Relaxed structures: SrCuMnSe3

One point defect at a time was put into SrCuMnSe3: Mn vacancy; Se vacancy (3-fold site); Se interstitial. The perfect cell has 36 atoms. Its lattice was held, and the atoms relaxed.

SrCuMnSe3 (Cmcm), spin-polarized, relaxed in PBEsol:
{"group": "Cmcm", "cell": {"a": 3.914, "b": 12.965, "c": 9.735}, "sites": [["Cu", "4c", 0, 0.4645, 0.75], ["Mn", "4a", 0, 0, 0], ["Se", "4c", 0, 0.0694, 0.75], ["Se", "8f", 0, 0.3662, 0.542], ["Sr", "4c", 0, 0.2446, 0.25]]}

A neutral Mn vacancy in SrCuMnSe3 (Cmcm), 36-atom cell, spin-polarized, relaxed in r2SCAN:
{"group": "C2/m", "cell": {"a": 13.265, "b": 11.94, "c": 9.94, "beta": 90.0}, "sites": [["Cu", "4i", 0.0374, 0.5, 0.2551], ["Cu", "8j", 0.0338, 0.1705, 0.24], ["Mn", "2c", 0, 0, 0.5], ["Mn", "4g", 0, 0.3337, 0], ["Mn", "4h", 0, 0.3344, 0.5], ["Se", "4i", 0.0577, 0, 0.7434], ["Se", "4i", 0.129, 0.5, 0.0467], ["Se", "4i", 0.1362, 0.5, 0.4559], ["Se", "8j", 0.0695, 0.3369, 0.7461], ["Se", "8j", 0.1331, 0.1685, 0.4483], ["Se", "8j", 0.138, 0.1906, 0.0478], ["Sr", "4i", 0.235, 0, 0.2353], ["Sr", "8j", 0.2451, 0.1632, 0.7442]]}

A neutral Mn vacancy in SrCuMnSe3 (Cmcm), 36-atom cell, spin-polarized, relaxed in PBEsol:
{"group": "C2/m", "cell": {"a": 12.965, "b": 11.743, "c": 9.735, "beta": 90.0}, "sites": [["Cu", "4i", 0.0414, 0.5, 0.2587], ["Cu", "8j", 0.0319, 0.1755, 0.2402], ["Mn", "2c", 0, 0, 0.5], ["Mn", "4g", 0, 0.3334, 0], ["Mn", "4h", 0, 0.3356, 0.5], ["Se", "4i", 0.0575, 0, 0.7432], ["Se", "4i", 0.1264, 0.5, 0.0417], ["Se", "4i", 0.1366, 0.5, 0.4653], ["Se", "8j", 0.0725, 0.3406, 0.7479], ["Se", "8j", 0.1312, 0.1698, 0.4529], ["Se", "8j", 0.1369, 0.1944, 0.043], ["Sr", "4i", 0.2245, 0, 0.2306], ["Sr", "8j", 0.2458, 0.1625, 0.7448]]}

A neutral Se vacancy (3-fold site) in SrCuMnSe3 (Cmcm), 36-atom cell, spin-polarized, relaxed in r2SCAN:
35
Lattice="5.97 6.6326 0 -5.97 6.6326 0 0 0 9.94" pbc="T T T"
Mn -1.873 6.492 0.068
Mn -0.117 13.125 0.068
Se -3.98 8.326 0.455
Se -0.042 8.344 0.473
Se 4.022 8.344 0.473
Sr 1.99 9.909 2.178
Sr 0.006 3.258 2.448
Cu -3.98 6.956 2.426
Sr -1.996 9.89 2.448
Se 1.99 5.698 2.502
Cu 0.003 7.078 2.534
Cu 3.977 7.078 2.534
Se -1.974 5.646 2.581
Se -0.016 12.279 2.581
Se -3.98 8.3 4.442
Se 0.142 8.599 4.427
Se 3.838 8.599 4.427
Mn -1.724 6.882 4.861
Mn 5.704 6.882 4.861
Mn 1.99 6.638 4.966
Se -0.068 4.88 5.452
Se 4.048 4.88 5.452
Se 0.006 0.885 7.291
Sr 1.99 3.39 7.318
Se -1.996 7.518 7.291
Se 1.99 7.53 7.435
Sr -1.909 3.244 7.534
Cu -0.01 6.174 7.506
Cu 3.99 6.174 7.506
Sr -0.081 9.877 7.534
Cu -3.98 6.875 8.377
Se -3.98 4.7 9.285
Se 0.049 4.759 9.447
Se 3.931 4.759 9.447
Mn 1.99 6.582 9.936

A neutral Se vacancy (3-fold site) in SrCuMnSe3 (Cmcm), 36-atom cell, spin-polarized, relaxed in PBEsol:
35
Lattice="5.8716 6.4827 0 -5.8716 6.4827 0 0 0 9.7349" pbc="T T T"
Mn -1.866 6.366 0.078
Mn -0.091 12.849 0.078
Se -3.914 8.18 0.393
Se -0.043 8.159 0.41
Se 3.958 8.159 0.41
Sr 1.957 9.643 2.18
Cu -3.914 6.803 2.328
Sr 0.022 3.144 2.414
Se 1.957 5.574 2.435
Sr -1.979 9.626 2.414
Se -1.937 5.495 2.541
Cu -0.016 6.934 2.48
Cu 3.93 6.934 2.48
Se -0.02 11.978 2.541
Se -3.914 8.019 4.42
Se 0.135 8.408 4.382
Se 3.779 8.408 4.382
Mn -1.698 6.703 4.749
Mn 5.612 6.703 4.749
Mn 1.957 6.478 4.857
Se -0.059 4.781 5.286
Se 3.973 4.781 5.286
Se -0.013 0.871 7.113
Se -1.944 7.353 7.113
Sr 1.957 3.331 7.196
Se 1.957 7.402 7.265
Sr -1.885 3.239 7.358
Cu 0.018 6.026 7.365
Cu 3.896 6.026 7.365
Sr -0.073 9.721 7.358
Cu -3.914 6.674 8.148
Se -3.914 4.585 9.183
Se 0.04 4.66 9.312
Se 3.874 4.66 9.312
Mn 1.957 6.44 9.704

A neutral Se interstitial in SrCuMnSe3 (Cmcm), 36-atom cell, spin-polarized, relaxed in r2SCAN:
37
Lattice="5.97 6.6326 0 -5.97 6.6326 0 0 0 9.94" pbc="T T T"
Se -3.983 8.409 0.47
Se 0.003 8.409 0.47
Se 3.98 8.409 0.528
Se -1.99 5.791 2.233
Sr -0.012 3.303 2.397
Se 1.979 5.705 2.447
Sr -1.99 9.939 2.397
Sr 2.002 9.935 2.397
Se 0.011 12.337 2.447
Cu 3.98 7.014 2.462
Cu -3.977 7.064 2.491
Cu -0.003 7.064 2.491
Se -4.079 8.464 4.415
Se 0.099 8.464 4.415
Se 3.98 8.283 4.473
Mn -1.99 7.109 4.686
Mn 2.094 6.607 4.927
Mn 5.866 6.607 4.927
Se -1.99 4.675 5.134
Se 3.98 4.803 5.45
Se 0.529 4.72 5.509
Se 1.461 11.353 5.509
Se -1.99 7.426 7.277
Se -0.028 0.914 7.415
Cu -4.05 6.146 7.427
Cu 0.07 6.146 7.427
Cu 3.98 6.14 7.449
Se 2.018 7.547 7.415
Sr 2.061 3.2 7.638
Sr -0.071 9.832 7.638
Sr -1.99 3.244 7.797
Se -4.013 4.858 9.441
Se 0.033 4.858 9.441
Se 3.98 4.854 9.472
Mn -1.99 6.672 9.805
Mn 1.993 6.629 9.902
Mn 5.967 6.629 9.902

A neutral Se interstitial in SrCuMnSe3 (Cmcm), 36-atom cell, spin-polarized, relaxed in PBEsol:
37
Lattice="5.8716 6.4827 0 -5.8716 6.4827 0 0 0 9.7349" pbc="T T T"
Se -3.927 8.202 0.435
Se 0.012 8.202 0.435
Se 3.914 8.205 0.459
Se -1.957 5.651 2.092
Sr -0.028 3.205 2.38
Se 1.95 5.567 2.391
Cu 3.914 6.894 2.436
Sr -1.957 9.677 2.361
Sr 1.985 9.687 2.38
Se 0.008 12.049 2.391
Cu -3.902 6.907 2.487
Cu -0.012 6.907 2.487
Se -4.042 8.266 4.404
Se 0.128 8.266 4.404
Mn -1.957 6.969 4.503
Se 3.914 8.09 4.475
Mn 2.061 6.454 4.832
Mn 5.768 6.454 4.832
Se -1.957 4.595 4.914
Se 3.914 4.709 5.287
Se 0.548 4.614 5.371
Se 1.409 11.096 5.371
Se -1.957 7.226 7.049
Se -0.038 0.914 7.268
Cu -3.997 5.997 7.301
Cu 0.083 5.997 7.301
Cu 3.914 5.983 7.308
Se 1.995 7.397 7.268
Sr 2.039 3.134 7.482
Sr -0.082 9.616 7.482
Sr -1.957 3.267 7.577
Se -3.965 4.744 9.31
Se 0.05 4.744 9.31
Se 3.914 4.739 9.329
Mn -1.957 6.543 9.53
Mn 1.961 6.476 9.696
Mn -0.004 12.959 9.696
